Relaxed structures from a DFT study of B on Al's site in AlF3 (R-3c)

They can include metastable forms and reference structures, such as a clean host or a free molecule. Learned potentials proposed many of the starting structures, and made any amorphous part.

A periodic cell (15 Al, 1 B and 48 F atoms, charge -1, net moment 1 μB), relaxed in HSE06:
64
Lattice="-4.884 -8.4593 0 -9.768 0 0 -4.884 -2.8198 -8.323" pbc="T T T"
Al -7.31 -7.013 -8.314
Al -9.772 -2.851 -8.298
F -9.318 -9.797 -7.457
F -14.27 -9.879 -7.284
F -16.094 -8.104 -7.264
F -11.2 -8.141 -7.296
F -13.631 -7.425 -7.284
F -8.752 -7.388 -7.272
F -11.684 -5.729 -7.251
F -6.921 -5.616 -7.287
F -8.863 -3.955 -7.25
F -11.224 -3.187 -7.307
F -13.612 -4.155 -7.214
F -6.606 -2.935 -7.137
Al -12.247 -4.288 -6.268
Al -7.327 -4.164 -6.263
Al -14.655 -8.465 -6.247
Al -9.794 -8.457 -6.25
F -15.682 -9.51 -5.212
F -10.806 -9.515 -5.199
F -8.366 -8.866 -5.24
F -13.237 -8.824 -5.202
F -15.052 -7.056 -5.207
F -10.166 -7.061 -5.188
F -8.32 -5.311 -5.208
F -10.778 -4.586 -5.212
F -5.899 -4.58 -5.196
F -12.65 -2.832 -5.245
F -13.148 -5.361 -5.088
F -7.845 -2.881 -5.048
Al -14.65 -5.633 -4.185
Al -9.744 -5.613 -4.176
Al -12.209 -1.468 -4.179
Al -7.364 -1.436 -4.146
F -11.21 -2.606 -3.263
F -11.849 -8.462 -3.09
F -6.931 -8.487 -3.123
F -13.655 -6.698 -3.098
F -8.749 -6.708 -3.12
F -11.176 -6.001 -3.128
F -6.317 -6.022 -3.146
F -9.345 -4.24 -3.105
F -4.491 -4.237 -3.113
F -6.302 -2.454 -3.11
F -3.87 -1.775 -3.133
F -8.764 -1.736 -3.076
Al -7.32 -7.076 -2.082
Al -12.208 -7.011 -2.092
Al -9.828 -2.807 -2.059
Al -4.881 -2.824 -2.082
F -10.458 -1.525 -1.196
F -5.742 -7.222 -1.054
F -10.784 -4 -1.06
F -5.902 -3.889 -1.056
F -5.29 -1.404 -1.067
F -8.331 -8.101 -1.021
F -13.331 -7.998 -0.994
F -10.815 -7.426 -1.034
F -7.711 -5.659 -1.045
F -12.628 -5.623 -1.036
F -8.354 -3.191 -1.039
F -3.461 -3.172 -1.047
B -4.785 -7.933 -0.197
Al -7.334 -4.219 -0.004

A periodic cell (15 Al, 1 B and 48 F atoms, charge +2, net moment 2 μB), relaxed in HSE06:
64
Lattice="-4.884 -8.4593 0 -9.768 0 0 -4.884 -2.8198 -8.323" pbc="T T T"
Al -7.379 -7.044 -8.28
B -4.962 -2.69 -7.656
F -13.825 -3.71 -7.364
F -11.249 -3.141 -7.377
F -14.269 -9.858 -7.278
F -16.069 -8.051 -7.297
F -11.175 -8.112 -7.308
F -13.624 -7.423 -7.325
F -11.921 -5.568 -7.333
F -6.924 -5.59 -7.293
F -8.704 -3.821 -7.284
F -9.342 -9.943 -7.162
F -8.776 -7.423 -7.241
F -6.213 -2.992 -7.122
Al -12.191 -4.174 -6.265
Al -14.647 -8.435 -6.248
Al -9.823 -8.383 -6.169
Al -7.375 -4.258 -6.185
F -8.373 -5.386 -5.263
F -10.754 -4.495 -5.278
F -12.65 -2.752 -5.298
F -15.703 -9.453 -5.213
F -10.805 -9.509 -5.202
F -13.228 -8.807 -5.194
F -15.021 -7.015 -5.212
F -10.341 -6.994 -5.216
F -13.254 -5.186 -5.248
F -5.959 -4.593 -5.16
F -7.774 -2.846 -5.159
F -8.397 -8.737 -5.137
Al -9.812 -5.605 -4.258
Al -12.223 -9.861 -4.165
Al -7.33 -9.857 -4.182
Al -14.637 -5.628 -4.161
F -11.149 -2.536 -3.252
F -8.874 -6.74 -3.201
F -11.205 -5.799 -3.155
F -9.247 -4.27 -3.217
F -11.733 -8.399 -3.138
F -13.575 -6.666 -3.128
F -6.261 -6.097 -3.06
F -4.513 -4.233 -3.11
F -6.323 -2.422 -3.109
F -3.833 -1.792 -3.129
F -8.776 -1.701 -3.096
F -6.899 -8.485 -3.044
Al -7.487 -7.033 -2.218
Al -12.107 -6.918 -2.162
Al -9.723 -2.91 -2.245
Al -4.887 -2.803 -2.082
F -12.974 -8.441 -1.354
F -10.712 -7.329 -1.111
F -7.636 -5.695 -1.072
F -10.819 -3.832 -1.091
F -8.393 -3.216 -1.103
F -5.231 -1.354 -1.066
F -8.238 -8.064 -1.004
F -12.626 -5.701 -0.983
F -5.92 -3.824 -1.026
F -3.478 -3.206 -1.026
F -10.563 -1.801 -0.952
F -5.135 -8.144 -0.707
Al -9.747 -8.422 -0.013
Al -7.333 -4.223 -0.024

A periodic cell (15 Al, 1 B and 48 F atoms, charge -2), relaxed in HSE06:
64
Lattice="-4.884 -8.4593 0 -9.768 0 0 -4.884 -2.8198 -8.323" pbc="T T T"
B -9.807 -11.257 -8.318
F -14.274 -9.882 -7.268
F -16.089 -8.079 -7.263
F -11.182 -8.135 -7.316
F -13.626 -7.414 -7.271
F -6.916 -5.594 -7.318
F -11.248 -3.188 -7.323
F -9.064 -9.68 -7.183
F -8.754 -7.252 -7.242
F -11.668 -5.726 -7.245
F -8.895 -3.951 -7.244
F -13.658 -4.33 -7.136
F -6.672 -2.942 -7.146
Al -14.661 -8.459 -6.254
Al -9.743 -8.45 -6.25
Al -12.236 -4.282 -6.249
Al -7.362 -4.189 -6.247
F -12.657 -2.801 -5.259
F -15.697 -9.49 -5.224
F -10.804 -9.544 -5.239
F -13.251 -8.842 -5.223
F -15.03 -7.045 -5.221
F -10.213 -7.041 -5.202
F -8.34 -5.319 -5.204
F -10.767 -4.56 -5.208
F -5.885 -4.576 -5.237
F -8.364 -8.713 -5.064
F -13.117 -5.34 -5.022
F -7.837 -2.89 -5.033
Al -12.222 -9.868 -4.163
Al -9.775 -5.637 -4.162
Al -4.888 -5.639 -4.165
Al -12.221 -1.422 -4.176
F -11.73 -8.395 -3.273
F -6.403 -5.959 -3.259
F -11.193 -2.593 -3.301
F -6.917 -8.489 -3.101
F -13.679 -6.701 -3.08
F -8.777 -6.717 -3.12
F -11.205 -5.964 -3.115
F -9.336 -4.241 -3.116
F -4.521 -4.228 -3.112
F -6.306 -2.438 -3.109
F -3.862 -1.79 -3.119
F -8.751 -1.729 -3.084
Al -12.204 -7.076 -2.077
Al -7.317 -7.033 -2.079
Al -9.82 -2.818 -2.085
Al -4.893 -2.818 -2.08
F -12.952 -8.282 -1.173
F -5.893 -7.105 -1.164
F -10.535 -1.571 -1.211
F -10.684 -7.342 -1.077
F -7.832 -5.58 -1.079
F -10.797 -4.004 -1.077
F -5.924 -3.874 -1.069
F -3.466 -3.178 -1.065
F -5.295 -1.4 -1.068
F -8.332 -8.107 -1.017
F -12.634 -5.656 -1.014
F -8.374 -3.153 -1.018
Al -7.332 -4.228 -0.003
Al -2.452 -4.217 -0.002
Al -4.902 -0.006 0.001

A periodic cell (15 Al, 1 B and 48 F atoms, charge +1, net moment 1 μB), relaxed in HSE06:
64
Lattice="-4.884 -8.4593 0 -9.768 0 0 -4.884 -2.8198 -8.323" pbc="T T T"
Al -7.351 -7.046 -8.316
B -5.02 -2.705 -7.718
F -11.928 -5.558 -7.356
F -13.869 -3.717 -7.417
F -14.238 -9.853 -7.275
F -9.38 -9.941 -7.254
F -11.181 -8.1 -7.332
F -16.05 -8.038 -7.293
F -13.62 -7.411 -7.322
F -8.762 -7.442 -7.271
F -6.941 -5.592 -7.279
F -8.701 -3.805 -7.267
F -11.204 -3.143 -7.34
F -6.219 -3.018 -7.022
Al -14.64 -8.438 -6.252
Al -12.215 -4.165 -6.296
Al -9.821 -8.406 -6.21
Al -7.386 -4.258 -6.151
F -10.802 -9.547 -5.263
F -13.296 -5.173 -5.288
F -10.819 -4.532 -5.255
F -12.676 -2.751 -5.321
F -15.709 -9.467 -5.237
F -13.234 -8.822 -5.212
F -8.397 -8.762 -5.177
F -15.021 -7.034 -5.2
F -10.309 -7.015 -5.244
F -8.424 -5.364 -5.248
F -5.995 -4.646 -5.104
F -7.778 -2.848 -5.107
Al -17.104 -9.862 -4.205
Al -9.862 -5.632 -4.221
Al -12.203 -9.823 -4.145
Al -14.611 -5.657 -4.131
F -11.665 -8.378 -3.268
F -11.152 -2.517 -3.265
F -8.83 -6.737 -3.209
F -9.297 -4.263 -3.205
F -6.912 -8.487 -3.085
F -13.562 -6.68 -3.133
F -11.212 -5.894 -3.126
F -4.505 -4.23 -3.108
F -6.305 -2.416 -3.106
F -3.831 -1.791 -3.144
F -8.761 -1.674 -3.068
F -6.23 -6.117 -3.012
Al -7.469 -7.053 -2.199
Al -9.733 -2.878 -2.233
Al -12.123 -7.079 -2.068
Al -4.88 -2.798 -2.082
F -12.837 -8.227 -1.09
F -10.542 -7.286 -1.141
F -7.652 -5.694 -1.071
F -10.804 -3.806 -1.092
F -8.395 -3.209 -1.105
F -5.208 -1.359 -1.059
F -8.178 -8.097 -0.984
F -12.559 -5.64 -1.022
F -5.924 -3.823 -1.039
F -3.475 -3.181 -1.028
F -10.596 -1.707 -0.973
F -5.408 -8.173 -0.709
Al -9.739 -8.412 -0.022
Al -7.34 -4.216 -0.037

A periodic cell (15 Al, 1 B and 48 F atoms, charge +1, net moment 1 μB), relaxed in DD-RSH-CAM:
64
Lattice="-4.884 -8.4593 0 -9.768 0 0 -4.884 -2.8198 -8.323" pbc="T T T"
B -5.026 -2.654 -7.672
F -12.076 -5.565 -7.356
F -13.817 -3.607 -7.421
F -11.163 -3.265 -7.373
F -14.392 -9.862 -7.281
F -11.098 -7.981 -7.333
F -15.98 -7.918 -7.289
F -13.543 -7.547 -7.322
F -7.025 -5.561 -7.335
F -8.639 -3.697 -7.269
F -9.433 -9.916 -7.161
F -8.676 -7.523 -7.241
F -6.152 -3.08 -6.939
Al -14.642 -8.445 -6.253
Al -12.229 -4.167 -6.306
Al -9.804 -8.405 -6.199
Al -7.385 -4.255 -6.161
F -10.879 -9.46 -5.281
F -8.491 -5.29 -5.299
F -13.372 -5.046 -5.287
F -10.891 -4.645 -5.272
F -12.537 -2.738 -5.331
F -15.777 -9.344 -5.225
F -13.313 -8.961 -5.21
F -14.877 -7.033 -5.215
F -10.21 -7.038 -5.221
F -8.461 -8.839 -5.126
F -6.068 -4.772 -5.115
F -7.69 -2.881 -5.073
Al -7.336 -9.857 -4.197
Al -9.855 -5.645 -4.243
Al -12.21 -9.84 -4.147
Al -14.619 -5.653 -4.146
F -11.797 -8.378 -3.283
F -9.379 -4.263 -3.265
F -11.086 -2.416 -3.254
F -13.5 -6.552 -3.154
F -8.754 -6.63 -3.214
F -7.018 -8.503 -3.056
F -11.144 -5.982 -3.131
F -4.651 -4.237 -3.11
F -6.236 -2.315 -3.114
F -3.759 -1.919 -3.143
F -6.179 -6.227 -3.046
F -8.702 -1.79 -3.039
Al -7.449 -7.039 -2.196
Al -9.737 -2.944 -2.25
Al -12.128 -7.065 -2.094
Al -4.879 -2.805 -2.087
F -10.604 -7.407 -1.167
F -12.936 -8.132 -1.131
F -7.513 -5.686 -1.082
F -10.861 -3.767 -1.137
F -8.465 -3.337 -1.104
F -5.069 -1.371 -1.063
F -8.229 -7.992 -0.982
F -12.447 -5.652 -1.018
F -5.993 -3.704 -1.037
F -3.536 -3.303 -1.034
F -10.537 -1.7 -0.936
F -5.464 -8.087 -0.592
Al -9.738 -8.421 -0.031
Al -7.334 -4.223 -0.033
Al -2.452 -4.238 -0.005

A periodic cell (15 Al, 1 B and 48 F atoms), relaxed in DD-RSH-CAM:
64
Lattice="-4.884 -8.4593 0 -9.768 0 0 -4.884 -2.8198 -8.323" pbc="T T T"
B -9.965 -11.073 -7.769
F -13.845 -3.535 -7.515
F -12.086 -5.543 -7.376
F -11.17 -3.259 -7.364
F -14.379 -9.88 -7.28
F -16 -7.972 -7.275
F -11.096 -7.909 -7.253
F -13.546 -7.555 -7.308
F -7.035 -5.599 -7.32
F -8.67 -3.735 -7.281
F -8.666 -7.525 -7.242
F -9.479 -9.914 -7.114
F -6.194 -3.118 -7.047
Al -14.647 -8.461 -6.252
Al -12.242 -4.161 -6.312
Al -9.781 -8.391 -6.169
Al -7.372 -4.259 -6.203
F -8.484 -5.229 -5.268
F -13.41 -5.044 -5.34
F -10.925 -4.679 -5.259
F -12.57 -2.74 -5.347
F -15.761 -9.377 -5.222
F -10.873 -9.424 -5.237
F -13.306 -8.946 -5.215
F -14.901 -7.044 -5.218
F -8.427 -8.847 -5.122
F -10.115 -7.024 -5.147
F -6.069 -4.766 -5.125
F -7.646 -2.86 -5.144
Al -14.627 -5.65 -4.166
Al -9.817 -5.591 -4.17
Al -12.206 -1.419 -4.176
Al -12.227 -9.86 -4.137
F -11.802 -8.401 -3.259
F -11.15 -2.467 -3.279
F -13.463 -6.538 -3.228
F -9.445 -4.189 -3.221
F -7.006 -8.502 -3.067
F -8.669 -6.552 -3.136
F -11.112 -6.012 -3.097
F -4.631 -4.236 -3.131
F -6.234 -2.342 -3.114
F -3.791 -1.895 -3.146
F -8.687 -1.841 -3.101
F -6.131 -6.231 -3.023
Al -12.153 -7.068 -2.098
Al -7.363 -7.078 -2.13
Al -9.814 -2.837 -2.105
Al -4.874 -2.817 -2.088
F -13.028 -8.108 -1.183
F -10.66 -7.437 -1.13
F -10.864 -3.951 -1.143
F -8.419 -3.43 -1.126
F -10.282 -1.639 -1.086
F -5.107 -1.387 -1.06
F -8.272 -8.025 -0.997
F -7.423 -5.754 -0.991
F -12.529 -5.686 -1.006
F -5.959 -3.733 -1.025
F -3.527 -3.302 -1.047
F -5.587 -7.812 -0.608
Al -9.746 -8.437 -0.032
Al -12.191 -4.249 -0.034
Al -7.33 -4.229 -0.027

A periodic cell (15 Al, 1 B and 48 F atoms, charge -1, net moment 1 μB), relaxed in DD-RSH-CAM:
64
Lattice="-4.884 -8.4593 0 -9.768 0 0 -4.884 -2.8198 -8.323" pbc="T T T"
Al -7.311 -7.013 -8.314
Al -9.775 -2.851 -8.294
F -9.413 -9.769 -7.496
F -14.4 -9.88 -7.282
F -11.136 -8.051 -7.321
F -16.024 -7.987 -7.265
F -13.568 -7.537 -7.286
F -8.689 -7.472 -7.258
F -7.027 -5.603 -7.307
F -11.172 -3.292 -7.315
F -11.815 -5.736 -7.233
F -13.579 -4.05 -7.157
F -8.813 -3.85 -7.227
F -6.548 -3.014 -7.087
Al -9.794 -8.458 -6.257
Al -14.655 -8.464 -6.246
Al -12.236 -4.284 -6.247
Al -7.331 -4.183 -6.24
F -15.754 -9.39 -5.213
F -10.874 -9.431 -5.227
F -8.439 -8.97 -5.235
F -13.302 -8.942 -5.208
F -14.915 -7.059 -5.204
F -10.075 -7.069 -5.192
F -8.368 -5.253 -5.205
F -10.812 -4.678 -5.208
F -5.95 -4.697 -5.199
F -12.518 -2.831 -5.24
F -13.193 -5.26 -5.063
F -7.734 -2.903 -5.024
Al -14.651 -5.638 -4.175
Al -9.746 -5.631 -4.173
Al -12.208 -1.466 -4.181
Al -7.358 -1.438 -4.151
F -11.139 -2.518 -3.286
F -6.276 -6.131 -3.164
F -7.046 -8.502 -3.102
F -11.964 -8.448 -3.114
F -13.608 -6.592 -3.075
F -8.707 -6.642 -3.116
F -11.127 -6.088 -3.124
F -9.43 -4.257 -3.108
F -4.632 -4.24 -3.105
F -6.231 -2.328 -3.111
F -3.801 -1.89 -3.13
F -8.694 -1.85 -3.084
Al -7.324 -7.072 -2.083
Al -12.206 -7.015 -2.09
Al -9.817 -2.818 -2.083
Al -4.882 -2.822 -2.082
F -10.35 -1.5 -1.262
F -5.791 -7.27 -1.061
F -7.614 -5.639 -1.07
F -10.85 -3.893 -1.077
F -5.971 -3.768 -1.053
F -5.149 -1.402 -1.064
F -8.369 -7.998 -0.996
F -13.381 -7.906 -1.013
F -10.868 -7.532 -1.047
F -12.509 -5.639 -1.015
F -8.425 -3.277 -1.019
F -3.526 -3.287 -1.046
B -4.804 -7.896 -0.222
Al -7.341 -4.219 -0.009

A periodic cell (15 Al, 1 B and 48 F atoms, charge -2), relaxed in DD-RSH-CAM:
64
Lattice="-4.884 -8.4593 0 -9.768 0 0 -4.884 -2.8198 -8.323" pbc="T T T"
Al -9.786 -2.825 -8.322
F -11.217 -3.282 -7.353
F -14.413 -9.882 -7.266
F -11.114 -8.059 -7.348
F -16.021 -7.962 -7.263
F -13.559 -7.529 -7.27
F -7.017 -5.574 -7.348
F -8.688 -7.332 -7.214
F -11.775 -5.742 -7.214
F -8.862 -3.852 -7.21
F -9.127 -9.682 -7.134
F -13.629 -4.258 -7.086
F -6.633 -3.007 -7.096
Al -14.662 -8.458 -6.25
Al -9.75 -8.441 -6.235
Al -12.222 -4.277 -6.23
Al -7.369 -4.206 -6.227
F -10.874 -9.457 -5.255
F -5.925 -4.68 -5.252
F -12.546 -2.783 -5.273
F -15.77 -9.367 -5.224
F -13.321 -8.966 -5.223
F -14.89 -7.043 -5.222
F -10.15 -7.033 -5.202
F -8.381 -5.273 -5.202
F -10.791 -4.619 -5.205
F -8.44 -8.792 -5.028
F -13.151 -5.234 -4.989
F -7.732 -2.915 -4.999
Al -12.22 -9.868 -4.164
Al -9.775 -5.639 -4.163
Al -4.89 -5.638 -4.163
Al -2.453 -1.421 -4.174
F -11.833 -8.369 -3.31
F -6.376 -6.063 -3.299
F -11.117 -2.514 -3.335
F -7.031 -8.507 -3.082
F -8.756 -6.66 -3.12
F -13.636 -6.596 -3.065
F -11.166 -6.012 -3.12
F -9.399 -4.25 -3.119
F -4.664 -4.232 -3.107
F -6.234 -2.312 -3.107
F -3.788 -1.916 -3.116
F -8.68 -1.818 -3.07
Al -12.195 -7.061 -2.096
Al -7.333 -7.032 -2.096
Al -9.81 -2.832 -2.103
Al -4.893 -2.819 -2.081
F -10.463 -1.568 -1.263
F -12.987 -8.223 -1.227
F -5.929 -7.156 -1.215
F -10.719 -7.441 -1.109
F -7.734 -5.56 -1.109
F -10.864 -3.926 -1.107
F -5.993 -3.753 -1.065
F -3.534 -3.3 -1.064
F -5.154 -1.399 -1.066
F -8.363 -8.007 -0.983
F -12.532 -5.681 -0.982
F -8.444 -3.228 -0.985
B -4.916 -8.45 -0.009
Al -7.333 -4.229 -0.004
Al -2.451 -4.219 -0.001

A periodic cell (16 Al and 48 F atoms), relaxed in DD-RSH-CAM:
64
Lattice="-4.884 -8.4593 0 -9.768 0 0 -4.884 -2.8198 -8.323" pbc="T T T"
F -14.398 -9.871 -7.289
F -9.479 -9.865 -7.296
F -16.002 -7.975 -7.294
F -11.116 -7.992 -7.311
F -13.558 -7.535 -7.297
F -8.675 -7.51 -7.28
F -11.94 -5.65 -7.278
F -7.044 -5.629 -7.312
F -13.572 -3.766 -7.295
F -8.686 -3.754 -7.287
F -11.129 -3.296 -7.309
F -6.242 -3.27 -7.286
Al -14.652 -8.457 -6.254
Al -9.77 -8.455 -6.256
Al -12.206 -4.227 -6.255
Al -7.326 -4.231 -6.258
F -15.745 -9.381 -5.212
F -10.86 -9.408 -5.233
F -13.3 -8.94 -5.215
F -8.421 -8.926 -5.205
F -10.055 -7.051 -5.208
F -14.907 -7.041 -5.221
F -13.288 -5.156 -5.201
F -8.405 -5.184 -5.219
F -10.846 -4.688 -5.212
F -5.962 -4.697 -5.225
F -12.478 -2.807 -5.229
F -7.597 -2.829 -5.203
Al -17.093 -9.868 -4.174
Al -12.207 -9.866 -4.175
Al -14.652 -5.636 -4.175
Al -9.767 -5.638 -4.169
F -6.248 -6.114 -3.152
F -7.06 -8.468 -3.122
F -11.935 -8.445 -3.147
F -13.57 -6.57 -3.128
F -8.688 -6.587 -3.13
F -11.128 -6.09 -3.123
F -9.478 -4.223 -3.134
F -4.628 -4.231 -3.129
F -11.113 -2.352 -3.146
F -6.234 -2.336 -3.134
F -8.67 -1.868 -3.119
F -3.79 -1.893 -3.136
Al -12.213 -7.046 -2.091
Al -7.32 -7.047 -2.091
Al -9.765 -2.813 -2.091
Al -4.883 -2.816 -2.094
F -13.29 -8.004 -1.06
F -10.85 -7.519 -1.058
F -5.959 -7.508 -1.052
F -7.596 -5.623 -1.069
F -10.858 -3.763 -1.068
F -5.977 -3.738 -1.051
F -3.534 -3.301 -1.054
F -10.058 -1.409 -1.05
F -5.137 -1.402 -1.059
F -8.407 -7.975 -1.037
F -12.488 -5.646 -1.034
F -8.418 -3.282 -1.036
Al -14.65 -8.458 -0.009
Al -9.767 -8.457 -0.012
Al -12.208 -4.226 -0.012
Al -7.326 -4.227 -0.013

A periodic cell (15 Al, 1 B and 48 F atoms, charge +2, net moment 2 μB), relaxed in HSE06:
64
Lattice="-4.884 -8.4593 0 -9.768 0 0 -4.884 -2.8198 -8.323" pbc="T T T"
Al -7.388 -7.044 -8.279
B -4.952 -2.698 -7.643
F -11.251 -3.153 -7.37
F -14.278 -9.857 -7.291
F -11.173 -8.122 -7.321
F -16.065 -8.048 -7.313
F -13.62 -7.422 -7.329
F -11.915 -5.574 -7.327
F -6.942 -5.593 -7.285
F -8.709 -3.818 -7.274
F -13.842 -3.731 -7.33
F -9.33 -9.952 -7.159
F -8.778 -7.436 -7.247
F -6.226 -2.985 -7.153
Al -14.649 -8.432 -6.257
Al -12.19 -4.184 -6.252
Al -9.824 -8.383 -6.169
Al -7.38 -4.253 -6.175
F -10.752 -4.486 -5.267
F -12.655 -2.754 -5.297
F -10.799 -9.523 -5.226
F -15.708 -9.447 -5.224
F -13.233 -8.808 -5.21
F -15.027 -7.012 -5.221
F -10.341 -6.984 -5.235
F -8.37 -5.376 -5.242
F -13.246 -5.201 -5.234
F -5.946 -4.581 -5.174
F -7.765 -2.833 -5.153
F -8.399 -8.736 -5.136
Al -9.821 -5.607 -4.251
Al -7.328 -9.856 -4.186
Al -12.209 -9.833 -4.164
Al -14.644 -5.63 -4.163
F -11.128 -2.529 -3.268
F -11.729 -8.369 -3.197
F -8.891 -6.756 -3.205
F -11.217 -5.803 -3.16
F -9.248 -4.274 -3.204
F -13.611 -6.684 -3.11
F -6.282 -6.089 -3.074
F -4.513 -4.237 -3.111
F -6.315 -2.41 -3.111
F -3.822 -1.794 -3.125
F -8.754 -1.665 -3.077
F -6.894 -8.485 -3.042
Al -9.701 -2.892 -2.258
Al -7.501 -7.031 -2.228
Al -12.119 -6.941 -2.18
Al -4.886 -2.804 -2.087
F -12.983 -8.385 -1.187
F -10.737 -7.364 -1.114
F -7.644 -5.697 -1.078
F -10.811 -3.818 -1.088
F -8.378 -3.212 -1.107
F -5.229 -1.365 -1.06
F -8.243 -8.066 -1.007
F -12.61 -5.684 -1.006
F -5.918 -3.83 -1.034
F -3.479 -3.206 -1.028
F -10.555 -1.855 -0.96
F -5.095 -8.135 -0.713
Al -9.751 -8.431 -0.011
Al -7.329 -4.226 -0.028

A periodic cell (15 Al, 1 B and 48 F atoms, charge +1, net moment 1 μB), relaxed in HSE06:
64
Lattice="-4.884 -8.4593 0 -9.768 0 0 -4.884 -2.8198 -8.323" pbc="T T T"
Al -7.361 -7.041 -8.3
B -5.023 -2.697 -7.727
F -13.861 -3.713 -7.46
F -11.921 -5.566 -7.36
F -14.235 -9.852 -7.276
F -11.175 -8.106 -7.333
F -16.041 -8.032 -7.301
F -13.612 -7.411 -7.318
F -8.764 -7.435 -7.262
F -6.944 -5.592 -7.268
F -8.697 -3.802 -7.268
F -11.204 -3.147 -7.34
F -9.368 -9.942 -7.234
F -6.201 -3.032 -6.995
Al -14.638 -8.437 -6.253
Al -12.222 -4.169 -6.306
Al -9.817 -8.41 -6.206
Al -7.384 -4.252 -6.146
F -10.8 -9.54 -5.254
F -8.435 -5.357 -5.259
F -13.32 -5.167 -5.312
F -12.681 -2.753 -5.328
F -15.708 -9.468 -5.244
F -13.229 -8.815 -5.211
F -8.393 -8.76 -5.17
F -15.023 -7.036 -5.199
F -10.314 -7.019 -5.241
F -10.836 -4.544 -5.249
F -6.015 -4.652 -5.078
F -7.78 -2.839 -5.111
Al -17.1 -9.867 -4.21
Al -9.857 -5.635 -4.221
Al -12.198 -9.819 -4.144
Al -14.616 -5.656 -4.133
F -11.66 -8.378 -3.26
F -11.142 -2.53 -3.287
F -13.537 -6.665 -3.159
F -8.808 -6.736 -3.215
F -9.293 -4.263 -3.207
F -6.901 -8.502 -3.078
F -11.195 -5.893 -3.115
F -4.496 -4.228 -3.113
F -6.303 -2.418 -3.109
F -3.823 -1.798 -3.142
F -8.757 -1.664 -3.075
F -6.204 -6.133 -2.99
Al -7.453 -7.064 -2.193
Al -9.717 -2.87 -2.247
Al -12.124 -7.071 -2.071
Al -4.881 -2.8 -2.085
F -12.88 -8.207 -1.105
F -10.562 -7.294 -1.129
F -7.653 -5.701 -1.067
F -10.807 -3.78 -1.087
F -8.39 -3.217 -1.113
F -5.212 -1.365 -1.055
F -8.195 -8.104 -0.994
F -12.552 -5.625 -1.025
F -5.92 -3.832 -1.044
F -3.48 -3.18 -1.02
F -10.58 -1.751 -0.997
F -5.451 -8.122 -0.689
Al -9.739 -8.415 -0.02
Al -7.336 -4.224 -0.043

A periodic cell (15 Al, 1 B and 48 F atoms, charge +2, net moment 2 μB), relaxed in DD-RSH-CAM:
64
Lattice="-4.884 -8.4593 0 -9.768 0 0 -4.884 -2.8198 -8.323" pbc="T T T"
B -4.981 -2.649 -7.601
F -7.002 -5.547 -7.38
F -11.209 -3.268 -7.41
F -14.443 -9.867 -7.294
F -11.082 -7.999 -7.338
F -15.987 -7.923 -7.304
F -13.533 -7.577 -7.316
F -12.078 -5.578 -7.316
F -8.639 -3.698 -7.274
F -13.801 -3.625 -7.335
F -8.668 -7.522 -7.224
F -9.387 -9.93 -7.059
F -6.176 -3.031 -7.021
Al -14.654 -8.447 -6.252
Al -12.204 -4.176 -6.263
Al -9.804 -8.376 -6.168
Al -7.365 -4.257 -6.196
F -8.419 -5.328 -5.328
F -10.805 -4.581 -5.3
F -12.526 -2.73 -5.318
F -10.895 -9.414 -5.244
F -15.792 -9.319 -5.211
F -13.329 -8.975 -5.2
F -14.852 -7.02 -5.221
F -10.245 -6.996 -5.222
F -13.295 -5.071 -5.201
F -6.004 -4.728 -5.193
F -8.475 -8.804 -5.07
F -7.667 -2.891 -5.097
Al -9.793 -5.601 -4.296
Al -12.227 -9.861 -4.162
Al -7.337 -9.848 -4.176
Al -14.641 -5.637 -4.163
F -9.304 -4.253 -3.287
F -11.075 -2.425 -3.253
F -11.86 -8.354 -3.223
F -8.806 -6.636 -3.224
F -11.134 -5.853 -3.18
F -13.54 -6.574 -3.092
F -6.223 -6.212 -3.105
F -4.677 -4.247 -3.106
F -6.244 -2.283 -3.105
F -3.758 -1.932 -3.13
F -7.016 -8.503 -3.006
F -8.701 -1.799 -3.024
Al -9.744 -2.975 -2.252
Al -7.485 -7.012 -2.224
Al -12.065 -6.913 -2.222
Al -4.888 -2.813 -2.085
F -12.98 -8.469 -1.227
F -10.77 -7.479 -1.166
F -10.89 -3.823 -1.178
F -7.505 -5.677 -1.099
F -8.502 -3.321 -1.067
F -5.073 -1.371 -1.061
F -8.305 -7.941 -1.004
F -12.51 -5.76 -0.978
F -6.016 -3.68 -1.033
F -3.55 -3.357 -1.044
F -10.571 -1.676 -0.939
F -5.192 -8.057 -0.587
Al -9.746 -8.435 -0.019
Al -7.334 -4.225 -0.018
Al -2.461 -4.243 0

A periodic cell (15 Al, 1 B and 48 F atoms, charge +1, net moment 1 μB), relaxed in DD-RSH-CAM:
64
Lattice="-4.884 -8.4593 0 -9.768 0 0 -4.884 -2.8198 -8.323" pbc="T T T"
B -5.033 -2.647 -7.673
F -12.075 -5.561 -7.36
F -13.817 -3.591 -7.44
F -11.16 -3.268 -7.372
F -14.393 -9.862 -7.282
F -11.096 -7.973 -7.329
F -15.983 -7.922 -7.29
F -13.54 -7.548 -7.322
F -7.011 -5.556 -7.337
F -8.629 -3.694 -7.273
F -9.432 -9.908 -7.172
F -8.672 -7.52 -7.239
F -6.138 -3.08 -6.905
Al -14.641 -8.445 -6.255
Al -12.227 -4.168 -6.305
Al -9.801 -8.406 -6.2
Al -7.382 -4.253 -6.162
F -10.878 -9.459 -5.28
F -8.499 -5.291 -5.32
F -13.388 -5.037 -5.304
F -10.9 -4.653 -5.262
F -12.538 -2.735 -5.338
F -15.774 -9.349 -5.226
F -13.313 -8.96 -5.209
F -14.876 -7.037 -5.213
F -10.204 -7.045 -5.213
F -8.458 -8.844 -5.127
F -6.083 -4.78 -5.1
F -7.695 -2.882 -5.07
Al -17.099 -9.86 -4.196
Al -9.846 -5.65 -4.243
Al -12.21 -9.842 -4.148
Al -14.619 -5.651 -4.149
F -11.799 -8.386 -3.275
F -9.367 -4.261 -3.274
F -11.081 -2.424 -3.256
F -8.732 -6.624 -3.222
F -13.483 -6.545 -3.177
F -7.008 -8.508 -3.055
F -11.121 -5.986 -3.121
F -4.648 -4.236 -3.112
F -6.235 -2.314 -3.113
F -3.761 -1.915 -3.146
F -6.158 -6.239 -3.031
F -8.699 -1.789 -3.034
Al -9.731 -2.948 -2.255
Al -7.439 -7.044 -2.192
Al -12.13 -7.061 -2.098
Al -4.875 -2.805 -2.088
F -12.974 -8.109 -1.15
F -10.623 -7.424 -1.157
F -7.502 -5.692 -1.077
F -10.853 -3.767 -1.141
F -8.463 -3.338 -1.106
F -5.075 -1.372 -1.064
F -8.238 -7.992 -0.991
F -12.454 -5.649 -1.014
F -5.991 -3.703 -1.038
F -3.53 -3.299 -1.035
F -10.532 -1.706 -0.94
F -5.511 -8.083 -0.579
Al -9.734 -8.423 -0.03
Al -7.332 -4.223 -0.033
Al -2.449 -4.234 -0.007
